Relaxed structures: ZnCd3S3Se

The Cd and Zn atoms of ZnCd3S3Se were arranged in different patterns on the sites that they share. All patterns used one cell of 16 atoms with 8 of these sites, and the atoms and the lattice relaxed.

ZnCd3S3Se (P1), relaxed in PBEsol (VASP):
16
Lattice="-4.2568 2.0325 -6.2553 7.5789 2.0325 -0.017 0.0001 -8.1303 -0.0002" pbc="T T T"
Cd -0.724 -4.066 -5.675
Cd -0.724 -0.001 -5.675
Cd 2.858 -2.035 -5.205
Cd 2.858 2.031 -5.205
S 1.53 -4.067 -4.577
S 1.53 -0.002 -4.577
S -2.528 -4.063 -3.889
S -2.528 0.002 -3.888
Zn 5.2 -4.062 -2.653
Zn 5.2 0.003 -2.653
Cd 0.981 -4.065 -2.137
Cd 0.981 0 -2.137
S -0.347 -6.098 -1.475
S -0.347 -2.033 -1.475
Se 3.358 -4.066 -1.039
Se 3.358 -0.001 -1.039

ZnCd3S3Se (P1), P1 order with 46% unlike pairs, relaxed in PBEsol (VASP):
16
Lattice="-4.2538 2.0478 -6.2287 7.5698 2.0303 -0.0201 0.0101 -8.1588 0.0037" pbc="T T T"
Cd -0.637 -4.091 -5.599
Cd -0.696 0.024 -5.622
Cd 2.797 -2.048 -5.242
Zn 2.822 2.051 -5.18
S 1.613 0.109 -4.587
S 1.634 -4.19 -4.543
S -2.558 -4.165 -3.968
S -2.665 0.097 -4.016
Zn 5.147 -4.093 -2.709
Cd 5.193 0.008 -2.643
Cd 1.044 -4.104 -2.077
Cd 0.946 0.015 -2.145
S -0.386 -6.112 -1.53
S -0.221 -2.055 -1.284
Se 3.418 -4.093 -0.974
Se 3.247 0.01 -0.946

ZnCd3S3Se (P1), P1 order with 42% unlike pairs, relaxed in PBEsol (VASP):
16
Lattice="-4.2477 2.0319 -6.2386 7.5436 2.0419 -0.0007 0.0058 -8.1897 -0.0241" pbc="T T T"
Cd -0.718 -0.033 -5.664
Zn -0.731 -4.108 -5.644
Cd 2.789 -2.109 -5.24
Cd 2.745 2.078 -5.19
S 1.358 -4.097 -4.619
S 1.543 -0.034 -4.543
S -2.486 -4.211 -4.065
S -2.58 0.114 -3.96
Zn 5.182 -4.101 -2.68
Cd 5.154 -0.026 -2.673
Cd 1.069 -4.134 -2.119
Cd 1.011 0.027 -2.095
S -0.34 -6.135 -1.524
S -0.189 -2.07 -1.438
Se 3.408 -4.203 -0.939
Se 3.3 0.111 -0.835
